Relaxed structures: AuAg

In AuAg, every Au atom was replaced by Cu or Pd. Each began in the structure of AuAg, and the atoms and the lattice relaxed within its symmetry.

AuAg (Pmmn), relaxed in r2SCAN (VASP):
{"group": "Pmmn", "origin": 2, "cell": {"a": 2.927, "b": 4.782, "c": 4.989}, "sites": [["Ag", "2a", 0.25, 0.25, 0.9162], ["Au", "2b", 0.25, 0.75, 0.5852]]}

AuAg (Pmmn), relaxed in LDA (GPAW):
{"group": "Pmmn", "origin": 2, "cell": {"a": 2.859, "b": 4.703, "c": 4.898}, "sites": [["Ag", "2a", 0.25, 0.25, 0.9154], ["Au", "2b", 0.25, 0.75, 0.5871]]}

AuAg (Pmmn), relaxed in r2SCAN-L (VASP):
{"group": "Pmmn", "origin": 2, "cell": {"a": 2.956, "b": 4.82, "c": 5.029}, "sites": [["Ag", "2a", 0.25, 0.25, 0.9162], ["Au", "2b", 0.25, 0.75, 0.5855]]}

CuAg (Pmmn), relaxed in r2SCAN (VASP):
{"group": "Pmmn", "origin": 2, "cell": {"a": 2.786, "b": 4.475, "c": 4.673}, "sites": [["Ag", "2a", 0.25, 0.25, 0.9006], ["Cu", "2b", 0.25, 0.75, 0.5812]]}

CuAg (Pmmn), relaxed in PBEsol (VASP):
{"group": "Pmmn", "origin": 2, "cell": {"a": 2.761, "b": 4.447, "c": 4.622}, "sites": [["Ag", "2a", 0.25, 0.25, 0.9018], ["Cu", "2b", 0.25, 0.75, 0.5825]]}

CuAg (Pmmn), relaxed in LDA (GPAW):
{"group": "Pmmn", "origin": 2, "cell": {"a": 2.727, "b": 4.4, "c": 4.566}, "sites": [["Ag", "2a", 0.25, 0.25, 0.9009], ["Cu", "2b", 0.25, 0.75, 0.5833]]}

CuAg (Pmmn), relaxed in r2SCAN-L (VASP):
{"group": "Pmmn", "origin": 2, "cell": {"a": 2.805, "b": 4.509, "c": 4.722}, "sites": [["Ag", "2a", 0.25, 0.25, 0.9008], ["Cu", "2b", 0.25, 0.75, 0.5809]]}

PdAg (Pmmn), relaxed in r2SCAN (VASP):
{"group": "Pmmn", "origin": 2, "cell": {"a": 2.821, "b": 4.667, "c": 4.884}, "sites": [["Ag", "2a", 0.25, 0.25, 0.9146], ["Pd", "2b", 0.25, 0.75, 0.5787]]}

PdAg (Pmmn), relaxed in LDA (GPAW):
{"group": "Pmmn", "origin": 2, "cell": {"a": 2.756, "b": 4.567, "c": 4.782}, "sites": [["Ag", "2a", 0.25, 0.25, 0.9169], ["Pd", "2b", 0.25, 0.75, 0.5765]]}

PdAg (Pmmn), relaxed in r2SCAN-L (VASP):
{"group": "Pmmn", "origin": 2, "cell": {"a": 2.841, "b": 4.698, "c": 4.917}, "sites": [["Ag", "2a", 0.25, 0.25, 0.914], ["Pd", "2b", 0.25, 0.75, 0.5792]]}

PdAg (Pmmn), held on the lattice of AuAg, relaxed in r2SCAN (VASP):
{"group": "Pmmn", "origin": 2, "cell": {"a": 2.927, "b": 4.782, "c": 4.988}, "sites": [["Ag", "2a", 0.25, 0.25, 0.9146], ["Pd", "2b", 0.25, 0.75, 0.5763]]}

PdAg (Pmmn), held on the lattice of AuAg, relaxed in PBEsol (VASP):
{"group": "Pmmn", "origin": 2, "cell": {"a": 2.874, "b": 4.731, "c": 4.941}, "sites": [["Ag", "2a", 0.25, 0.25, 0.9162], ["Pd", "2b", 0.25, 0.75, 0.5748]]}

PdAg (Pmmn), held on the lattice of AuAg, relaxed in LDA (GPAW):
{"group": "Pmmn", "origin": 2, "cell": {"a": 2.859, "b": 4.703, "c": 4.898}, "sites": [["Ag", "2a", 0.25, 0.25, 0.9183], ["Pd", "2b", 0.25, 0.75, 0.5725]]}

PdAg (Pmmn), held on the lattice of AuAg, relaxed in r2SCAN-L (VASP):
{"group": "Pmmn", "origin": 2, "cell": {"a": 2.956, "b": 4.821, "c": 5.029}, "sites": [["Ag", "2a", 0.25, 0.25, 0.9145], ["Pd", "2b", 0.25, 0.75, 0.5762]]}
